Relaxed structures: B

Films of B with (0001) faces were cut to different thicknesses. Each has the bulk's composition, and bare surfaces. The in-plane lattice was held at the bulk's, and all atoms relaxed.

The (0001) surface of B (R-3m), 4.2 Å film, relaxed in r2SCAN (VASP):
12
Lattice="4.9 0 0 -2.45 4.2435 0 0 0 15.7094" pbc="T T F"
B 1.622 0.937 6.546
B 3.278 0.937 6.546
B 2.45 2.371 6.546
B -1.001 2.251 7.522
B 1.001 2.251 7.522
B 0 3.984 7.522
B 1.001 0.578 8.187
B 3.899 0.578 8.187
B 2.45 3.088 8.187
B 2.45 0.459 9.164
B 1.622 1.893 9.164
B 3.278 1.893 9.164

The (0001) surface of B (R-3m), 4.2 Å film, relaxed in PBEsol (Quantum ESPRESSO):
12
Lattice="4.8785 0 0 -2.4392 4.2249 0 0 0 15.7094" pbc="T T F"
B 1.608 0.928 6.546
B 3.271 0.928 6.546
B 2.439 2.368 6.546
B -0.99 2.245 7.523
B 0.99 2.245 7.523
B 0 3.96 7.523
B 0.99 0.571 8.187
B 3.889 0.571 8.187
B 2.439 3.082 8.187
B 2.439 0.448 9.164
B 1.608 1.888 9.164
B 3.271 1.888 9.164

The (0001) surface of B (R-3m), 8.3 Å film, relaxed in r2SCAN (VASP):
24
Lattice="4.9 0 0 -2.45 4.2435 0 0 0 19.8779" pbc="T T F"
B 1.615 0.932 6.552
B 3.285 0.932 6.552
B 2.45 2.379 6.552
B -1 2.252 7.53
B 1 2.252 7.53
B 0 3.984 7.53
B 0.997 0.576 8.163
B 3.903 0.576 8.163
B 2.45 3.092 8.163
B 2.45 0.417 9.215
B 1.587 1.913 9.215
B 3.314 1.913 9.215
B -0.864 2.33 10.663
B 0.864 2.33 10.663
B 0 3.826 10.663
B 0 1.152 11.714
B -1.453 3.668 11.714
B 1.453 3.668 11.714
B 2.45 0.26 12.347
B 1.45 1.992 12.347
B 3.45 1.992 12.347
B 0 1.865 13.326
B -0.835 3.311 13.326
B 0.835 3.311 13.326

The (0001) surface of B (R-3m), 8.3 Å film, relaxed in PBEsol (Quantum ESPRESSO):
24
Lattice="4.8785 0 0 -2.4392 4.2249 0 0 0 19.8779" pbc="T T F"
B 1.601 0.924 6.555
B 3.277 0.924 6.555
B 2.439 2.376 6.555
B -0.989 2.245 7.534
B 0.989 2.245 7.534
B 0 3.959 7.534
B 0.987 0.57 8.167
B 3.892 0.57 8.167
B 2.439 3.086 8.167
B 2.439 0.412 9.212
B 1.576 1.906 9.212
B 3.302 1.906 9.212
B -0.863 2.318 10.666
B 0.863 2.318 10.666
B 0 3.813 10.666
B 0 1.139 11.711
B -1.453 3.655 11.711
B 1.453 3.655 11.711
B 2.439 0.266 12.344
B 1.45 1.98 12.344
B 3.429 1.98 12.344
B 0 1.849 13.323
B -0.838 3.301 13.323
B 0.838 3.301 13.323

The (0001) surface of B (R-3m), 12.5 Å film, relaxed in r2SCAN (VASP):
36
Lattice="4.9 0 0 -2.45 4.2435 0 0 0 24.0464" pbc="T T F"
B 1.616 0.933 6.55
B 3.285 0.933 6.55
B 2.45 2.378 6.55
B -1 2.252 7.527
B 1 2.252 7.527
B 0 3.984 7.527
B 0.998 0.576 8.16
B 3.902 0.576 8.16
B 2.45 3.091 8.16
B 2.45 0.417 9.212
B 1.586 1.914 9.212
B 3.314 1.914 9.212
B -0.87 2.327 10.663
B 0.87 2.327 10.663
B 0 3.834 10.663
B 0 1.161 11.722
B -1.444 3.663 11.722
B 1.444 3.663 11.722
B 2.45 0.253 12.325
B 1.444 1.995 12.325
B 3.456 1.995 12.325
B 0 1.824 13.383
B -0.87 3.331 13.383
B 0.87 3.331 13.383
B 0 0.998 14.835
B -1.586 3.745 14.835
B 1.586 3.745 14.835
B 1.452 0.838 15.886
B 3.448 0.838 15.886
B 2.45 2.567 15.886
B 0 1.674 16.519
B -1 3.406 16.519
B 1 3.406 16.519
B 0.835 0.482 17.497
B 4.066 0.482 17.497
B 2.45 3.28 17.497

The (0001) surface of B (R-3m), 12.5 Å film, relaxed in PBEsol (Quantum ESPRESSO):
36
Lattice="4.8785 0 0 -2.4392 4.2249 0 0 0 24.0464" pbc="T T F"
B 1.602 0.925 6.557
B 3.277 0.925 6.557
B 2.439 2.375 6.557
B -0.989 2.245 7.534
B 0.989 2.245 7.534
B 0 3.959 7.534
B 0.987 0.57 8.168
B 3.891 0.57 8.168
B 2.439 3.085 8.168
B 2.439 0.411 9.212
B 1.576 1.907 9.212
B 3.303 1.907 9.212
B -0.869 2.315 10.669
B 0.869 2.315 10.669
B 0 3.82 10.669
B 0 1.148 11.721
B -1.445 3.651 11.721
B 1.445 3.651 11.721
B 2.439 0.26 12.325
B 1.445 1.982 12.325
B 3.433 1.982 12.325
B 0 1.813 13.377
B -0.869 3.318 13.377
B 0.869 3.318 13.377
B 0 0.997 14.834
B -1.576 3.726 14.834
B 1.576 3.726 14.834
B 1.452 0.838 15.878
B 3.426 0.838 15.878
B 2.439 2.548 15.878
B 0 1.674 16.512
B -0.989 3.388 16.512
B 0.989 3.388 16.512
B 0.837 0.483 17.49
B 4.041 0.483 17.49
B 2.439 3.258 17.49
